Relaxed structures: K4Au4SnPb

In K4Au4SnPb, every Pb atom was replaced by Si or Ge. Each began in the structure of K4Au4SnPb, and the atoms and the lattice relaxed within its symmetry.

K4Au4SnPb (C2), relaxed in r2SCAN (VASP):
{"group": "C2", "cell": {"a": 11.199, "b": 6.722, "c": 8.168, "beta": 100.83}, "sites": [["Au", "4c", 0.1396, 0.6502, 0.7547], ["Au", "4c", 0.142, 0.354, 0.2374], ["K", "4c", 0.1449, 0.1264, 0.8852], ["K", "4c", 0.1481, 0.8716, 0.3869], ["Pb", "2b", 0, 0.4043, 0.5], ["Sn", "2a", 0, 0.5913, 0]]}

K4Au4SnPb (C2), relaxed in PBEsol (VASP):
{"group": "C2", "cell": {"a": 11.07, "b": 6.706, "c": 8.086, "beta": 100.6}, "sites": [["Au", "4c", 0.1401, 0.6508, 0.7553], ["Au", "4c", 0.1424, 0.3534, 0.2391], ["K", "4c", 0.1448, 0.1256, 0.8853], ["K", "4c", 0.1478, 0.8727, 0.3866], ["Pb", "2b", 0, 0.4064, 0.5], ["Sn", "2a", 0, 0.5887, 0]]}

K4Au4SnSi (C2), relaxed in PBEsol (VASP):
{"group": "C2", "cell": {"a": 10.529, "b": 6.744, "c": 7.837, "beta": 99.71}, "sites": [["Au", "4c", 0.1284, 0.3517, 0.2784], ["Au", "4c", 0.1356, 0.6434, 0.7307], ["K", "4c", 0.1436, 0.876, 0.3765], ["K", "4c", 0.1495, 0.1198, 0.886], ["Si", "2b", 0, 0.4432, 0.5], ["Sn", "2a", 0, 0.5748, 0]]}

K4Au4SnGe (C2), relaxed in PBEsol (VASP):
{"group": "C2", "cell": {"a": 10.653, "b": 6.698, "c": 7.91, "beta": 100.01}, "sites": [["Au", "4c", 0.1325, 0.352, 0.2652], ["Au", "4c", 0.1372, 0.6452, 0.7382], ["Ge", "2b", 0, 0.4306, 0.5], ["K", "4c", 0.1451, 0.8739, 0.3809], ["K", "4c", 0.1481, 0.1228, 0.8857], ["Sn", "2a", 0, 0.5816, 0]]}

K4Au4SnGe (C2), held on the lattice of K4Au4SnPb, relaxed in r2SCAN (VASP):
{"group": "C2", "cell": {"a": 11.201, "b": 6.722, "c": 8.167, "beta": 100.83}, "sites": [["Au", "4c", 0.1284, 0.3546, 0.2655], ["Au", "4c", 0.134, 0.6428, 0.737], ["Ge", "2b", 0, 0.4313, 0.5], ["K", "4c", 0.148, 0.8737, 0.3851], ["K", "4c", 0.151, 0.1226, 0.8897], ["Sn", "2a", 0, 0.5814, 0]]}

K4Au4SnGe (C2), held on the lattice of K4Au4SnPb, relaxed in PBEsol (VASP):
{"group": "C2", "cell": {"a": 11.073, "b": 6.709, "c": 8.083, "beta": 100.58}, "sites": [["Au", "4c", 0.1304, 0.3538, 0.2663], ["Au", "4c", 0.1353, 0.6439, 0.7383], ["Ge", "2b", 0, 0.4337, 0.5], ["K", "4c", 0.1473, 0.8743, 0.3844], ["K", "4c", 0.1506, 0.1219, 0.8896], ["Sn", "2a", 0, 0.5786, 0]]}
